InGa3N2Sb2 (Cm)

The starting structure is that of GaN (P6_3mc), with 1/4 of the Ga replaced by In and 1/2 of the N replaced by Sb in one ordered arrangement.

Structure relaxed by PBEsol in the program VASP. Relaxed separately: the machine-learned potential MACE-MPA-0.

Computing times, on virtual CPUs of a shared server
Method | k-points | One run
PBEsol (VASP) | 12×7×12 | 4.3 min on 8 CPUs
SCAN (VASP) | 12×7×12 | 10 min on 12 CPUs
MACE-MPA-0 | n/a | under 1 s on 1 CPU
One run is the wall time to compute the 8-atom cell from scratch, at fixed geometry with those k-points, plus any analysis of its bands, orbitals and charges, which differs between methods.

A machine-learned potential finds that this structure, once disturbed, distorts and gains at least 20 meV per atom. The density of states is a broadened average over interpolated bands, and can be 20% or more from the value at the Fermi level itself.

Property | Method and value
Formation energy (eV/atom) | PBEsol gives −0.033, MACE-MPA-0 gives 0.002
Volume per atom (Å³) | PBEsol gives 19.66, MACE-MPA-0 gives 22.29
Density of states at E_F (states/eV per atom) | PBEsol gives 0.27

It has no band gap in PBEsol.

At 0 K, MACE-MPA-0 finds almost no stiffness against one strain.

{"space_group": "Cm (No. 8)", "abc_angstrom": [11.726, 3.115, 9.531], "angles": [90, 115.35, 90], "sites": [["N", "2a", 0.6979, 0, 0.0183], ["N", "2a", 0.4438, 0, 0.068], ["Ga", "2a", 0.9924, 0, 0.2151], ["Ga", "2a", 0.2583, 0, 0.9488], ["Ga", "2a", 0.5199, 0, 0.9286], ["In", "2a", 0.7703, 0, 0.2803], ["Sb", "2a", 0.9153, 0, 0.6577], ["Sb", "2a", 0.1522, 0, 0.6333]]}